Orthorhombic Hg5S3SeTe from first principles

This crystal was modelled from Zn5S3SeTe (Imm2; itself made from Zn5S4Se by substitution) by replacing Zn by Hg.

How was it computed?
r2SCAN: meta-GGA DFT (VASP), gave the structure
PBEsol: plane-wave DFT (VASP), relaxed for itself
PET-OMat-S+D3(BJ): machine-learned potential, relaxed for itself

Computing times, on virtual CPUs of a shared Intel Xeon server
Method | k-points | One run
r2SCAN (VASP) | 6×6×6 | 3.3 min on 12 CPUs
PBEsol (VASP) | 6×6×6 | 2.8 min on 2 CPUs
rSCAN (VASP) | 6×6×6 | 8.5 min on 16 CPUs
PET-OMat-S+D3(BJ) | n/a | under 1 s on 1 CPU
One run is the wall time to compute the 10-atom cell from scratch, at fixed geometry with those k-points, plus any analysis of its bands, orbitals and charges, which differs between methods.

The formation energy's elemental references include the S8 molecule.

Where are the atoms?
The crystal is orthorhombic (Imm2). Its primitive cell in fractional coordinates:
a, b, c = 4.351, 4.35, 15.423 Å; α, β, γ = 98.11°, 81.89°, 90°
S 0.0412 0.4588 0.9177
S 0.4484 0.0516 0.1032
S 0.8558 0.6442 0.2885
Hg 0.3094 0.6906 0.3813
Hg 0.7057 0.2943 0.5887
Hg 0.0883 0.9117 0.8235
Hg 0.4947 0.5053 0.0107
Hg 0.9022 0.0978 0.1956
Se 0.2576 0.2424 0.4848
Te 0.647 0.853 0.7061

What does the calculation predict?
Property | Method and value
Formation energy (eV/atom) | r2SCAN gives −0.187, PBEsol gives −0.158, PET-OMat-S+D3(BJ) gives −0.152
Volume per atom (Å³) | r2SCAN gives 28.61, PBEsol gives 27.90, PET-OMat-S+D3(BJ) gives 28.37

It has no band gap in r2SCAN.

What is known of its stability?
At 0 K, PET-OMat-S+D3(BJ) finds a vibration that is very soft or unstable.